Relaxed structures: La4SnSb2

One point defect at a time was put into La4SnSb2: Sb vacancy; Sn-on-Sb antisite. The perfect cell has 28 atoms. Its lattice was held, and the atoms relaxed.

La4SnSb2 (I-42d), relaxed in r2SCAN:
{"group": "I-42d", "cell": {"a": 9.76, "c": 9.769}, "sites": [["La", "16e", 0.0687, 0.6791, 0.9456], ["Sb", "8d", 0.125, 0.75, 0.625], ["Sn", "4a", 0, 0, 0]]}

La4SnSb2 (I-42d), relaxed in PBEsol:
{"group": "I-42d", "cell": {"a": 9.592, "c": 9.616}, "sites": [["La", "16e", 0.0707, 0.6774, 0.9463], ["Sb", "8d", 0.1252, 0.75, 0.625], ["Sn", "4a", 0, 0, 0]]}

La4SnSb2 (I-42d), relaxed in r2SCAN+D3(BJ):
{"group": "I-42d", "cell": {"a": 9.699, "c": 9.711}, "sites": [["La", "16e", 0.0694, 0.6787, 0.9461], ["Sb", "8d", 0.125, 0.75, 0.625], ["Sn", "4a", 0, 0, 0]]}

A neutral Sb vacancy in La4SnSb2 (I-42d), 28-atom cell, relaxed in r2SCAN:
27
Lattice="0 9.7599 0 9.7599 0 0 0 0 -9.7685" pbc="T T T"
Sn 0.061 0.037 -9.758
La 6.702 0.647 -9.292
La 3.202 9.108 -9.226
Sb 6.127 7.32 -8.547
La 3.202 5.532 -7.869
La 6.702 4.233 -7.803
Sn 0.061 4.843 -7.337
La 0.592 1.68 -6.765
La 9.111 7.987 -6.794
Sb 7.262 1.236 -6.128
Sb 2.449 8.541 -6.119
La 4.155 1.757 -5.374
La 5.555 8.029 -5.441
Sn 4.868 4.875 -4.902
La 1.737 5.533 -4.36
La 7.993 4.2 -4.331
Sb 1.193 2.44 -3.663
Sb 8.525 7.32 -3.663
La 7.993 0.68 -2.995
La 1.737 9.107 -2.967
Sn 4.868 0.005 -2.424
La 4.155 3.123 -1.952
La 5.555 6.611 -1.885
Sb 7.262 3.644 -1.198
Sb 2.449 6.099 -1.208
La 0.592 3.2 -0.561
La 9.111 6.653 -0.532

A neutral Sb vacancy in La4SnSb2 (I-42d), 28-atom cell, relaxed in PBEsol:
27
Lattice="0 9.5917 0 9.5917 0 0 0 0 -9.616" pbc="T T T"
Sn 0.064 0.039 -9.614
La 6.576 0.653 -9.165
La 3.17 8.938 -9.094
Sb 6.021 7.194 -8.414
La 6.576 4.143 -7.663
La 3.17 5.45 -7.734
Sn 0.064 4.757 -7.214
La 0.598 1.628 -6.667
La 8.931 7.87 -6.696
Sb 7.131 1.21 -6.038
Sb 2.407 8.374 -6.029
La 4.052 1.718 -5.3
La 5.478 7.897 -5.344
Sn 4.786 4.787 -4.801
La 7.872 4.109 -4.271
La 1.694 5.457 -4.29
Sb 1.172 2.398 -3.606
Sb 8.382 7.194 -3.606
La 7.872 0.687 -2.94
La 1.694 8.931 -2.922
Sn 4.786 0.009 -2.411
La 4.052 3.078 -1.912
La 5.478 6.491 -1.868
Sb 7.131 3.586 -1.174
Sb 2.407 6.013 -1.183
La 0.598 3.168 -0.545
La 8.931 6.518 -0.516

A neutral Sb vacancy in La4SnSb2 (I-42d), 28-atom cell, relaxed in r2SCAN+D3(BJ):
27
Lattice="0 9.6989 0 9.6989 0 0 0 0 -9.7114" pbc="T T T"
Sn 0.057 0.036 -9.701
La 6.648 0.651 -9.238
La 3.191 9.074 -9.173
Sb 6.085 7.274 -8.497
La 6.648 4.199 -7.757
La 3.191 5.475 -7.822
Sn 0.057 4.813 -7.294
La 9.044 7.944 -6.759
La 0.602 1.669 -6.731
Sb 7.221 1.227 -6.091
Sb 2.433 8.477 -6.088
La 4.119 1.743 -5.367
La 5.524 7.98 -5.402
Sn 4.839 4.839 -4.863
La 7.95 4.169 -4.314
La 1.725 5.506 -4.337
Sb 1.189 2.425 -3.642
Sb 8.474 7.274 -3.642
La 7.95 0.68 -2.97
La 1.725 9.042 -2.947
Sn 4.839 0.01 -2.42
La 4.119 3.106 -1.917
La 5.524 6.569 -1.881
Sb 7.221 3.623 -1.193
Sb 2.433 6.071 -1.196
La 0.602 3.181 -0.553
La 9.044 6.605 -0.525

A neutral Sn-on-Sb antisite in La4SnSb2 (I-42d), 28-atom cell, relaxed in r2SCAN:
28
Lattice="0 9.7599 0 9.7599 0 0 0 0 -9.7685" pbc="T T T"
Sn 9.756 9.753 -9.765
La 6.626 0.678 -9.235
La 3.132 9.081 -9.218
Sn 3.663 2.44 -8.547
Sb 6.102 7.32 -8.547
La 6.626 4.202 -7.86
La 3.132 5.559 -7.877
Sn 9.756 4.887 -7.33
La 0.677 1.751 -6.801
La 9.092 8.015 -6.792
Sb 7.321 1.223 -6.099
Sb 2.439 8.544 -6.089
La 4.206 1.767 -5.409
La 5.555 8.014 -5.416
Sn 4.882 4.894 -4.884
La 8.007 4.213 -4.357
La 1.746 5.551 -4.362
Sb 1.211 2.44 -3.663
Sb 8.542 7.32 -3.663
La 8.007 0.667 -2.969
La 1.746 9.089 -2.965
Sn 4.882 9.745 -2.443
La 4.206 3.113 -1.917
La 5.555 6.626 -1.911
Sb 7.321 3.657 -1.227
Sb 2.439 6.096 -1.237
La 0.677 3.129 -0.525
La 9.092 6.625 -0.534

A neutral Sn-on-Sb antisite in La4SnSb2 (I-42d), 28-atom cell, relaxed in PBEsol:
28
Lattice="0 9.5917 0 9.5917 0 0 0 0 -9.616" pbc="T T T"
Sn 0 9.586 -9.611
La 6.502 0.683 -9.1
La 3.097 8.895 -9.083
Sn 3.596 2.398 -8.414
Sb 6.006 7.194 -8.414
La 6.502 4.113 -7.728
La 3.097 5.493 -7.745
Sn 0 4.802 -7.217
La 0.678 1.701 -6.699
La 8.92 7.892 -6.693
Sb 7.192 1.205 -6.004
Sb 2.398 8.397 -5.993
La 4.113 1.718 -5.306
La 5.48 7.895 -5.327
Sn 4.796 4.812 -4.812
La 7.883 4.122 -4.296
La 1.697 5.472 -4.303
Sb 1.188 2.398 -3.606
Sb 8.391 7.194 -3.606
La 7.883 0.674 -2.916
La 1.697 8.916 -2.909
Sn 4.796 9.576 -2.4
La 4.113 3.078 -1.906
La 5.48 6.492 -1.885
Sb 7.192 3.591 -1.208
Sb 2.398 5.99 -1.219
La 0.678 3.095 -0.513
La 8.92 6.495 -0.519

A neutral Sn-on-Sb antisite in La4SnSb2 (I-42d), 28-atom cell, relaxed in r2SCAN+D3(BJ):
28
Lattice="0 9.6989 0 9.6989 0 0 0 0 -9.7114" pbc="T T T"
Sn 9.695 9.692 -9.707
La 6.581 0.679 -9.186
La 3.116 9.018 -9.17
Sn 3.64 2.425 -8.497
Sb 6.066 7.274 -8.497
La 6.581 4.17 -7.809
La 3.116 5.531 -7.825
Sn 9.695 4.856 -7.288
La 0.678 1.737 -6.765
La 9.029 7.968 -6.757
Sb 7.276 1.215 -6.063
Sb 2.424 8.491 -6.054
La 4.174 1.752 -5.372
La 5.526 7.968 -5.38
Sn 4.851 4.864 -4.856
La 7.961 4.181 -4.336
La 1.732 5.522 -4.341
Sb 1.203 2.425 -3.642
Sb 8.488 7.274 -3.642
La 7.961 0.669 -2.947
La 1.732 9.026 -2.943
Sn 4.851 9.685 -2.428
La 4.174 3.098 -1.911
La 5.526 6.58 -1.904
Sb 7.276 3.634 -1.22
Sb 2.424 6.058 -1.23
La 0.678 3.113 -0.518
La 9.029 6.58 -0.526
